Relaxed structures: RuRh

In RuRh, every Rh atom was replaced by Ni, Mo or Ag. Each began in the structure of RuRh, and the atoms and the lattice relaxed within its symmetry.

RuRh (R-3m), relaxed in optB86b-vdW (VASP):
{"group": "R-3m", "cell": {"a": 2.676, "c": 13.214}, "sites": [["Rh", "3b", 0, 0, 0.5], ["Ru", "3a", 0, 0, 0]]}

RuNi (R-3m), relaxed in optB86b-vdW (VASP):
{"group": "R-3m", "cell": {"a": 2.605, "c": 12.528}, "sites": [["Ni", "3b", 0, 0, 0.5], ["Ru", "3a", 0, 0, 0]]}

RuMo (R-3m), relaxed in optB86b-vdW (VASP):
{"group": "R-3m", "cell": {"a": 2.744, "c": 13.442}, "sites": [["Mo", "3b", 0, 0, 0.5], ["Ru", "3a", 0, 0, 0]]}

RuAg (R-3m), relaxed in PBEsol (our DFT code):
{"group": "R-3m", "cell": {"a": 2.71, "c": 13.99}, "sites": [["Ag", "3b", 0, 0, 0.5], ["Ru", "3a", 0, 0, 0]]}

RuAg (R-3m), relaxed in optB86b-vdW (VASP):
{"group": "R-3m", "cell": {"a": 2.726, "c": 14.122}, "sites": [["Ag", "3b", 0, 0, 0.5], ["Ru", "3a", 0, 0, 0]]}

RuMo (R-3m), held on the lattice of RuRh, relaxed in PBEsol (our DFT code):
{"group": "R-3m", "cell": {"a": 2.66, "c": 13.135}, "sites": [["Mo", "3b", 0, 0, 0.5], ["Ru", "3a", 0, 0, 0]]}

RuMo (R-3m), held on the lattice of RuRh, relaxed in optB86b-vdW (VASP):
{"group": "R-3m", "cell": {"a": 2.676, "c": 13.214}, "sites": [["Mo", "3b", 0, 0, 0.5], ["Ru", "3a", 0, 0, 0]]}

RuMo (R-3m), held on the lattice of RuRh, relaxed in r2SCAN (our DFT code):
{"group": "R-3m", "cell": {"a": 2.672, "c": 13.202}, "sites": [["Mo", "3b", 0, 0, 0.5], ["Ru", "3a", 0, 0, 0]]}
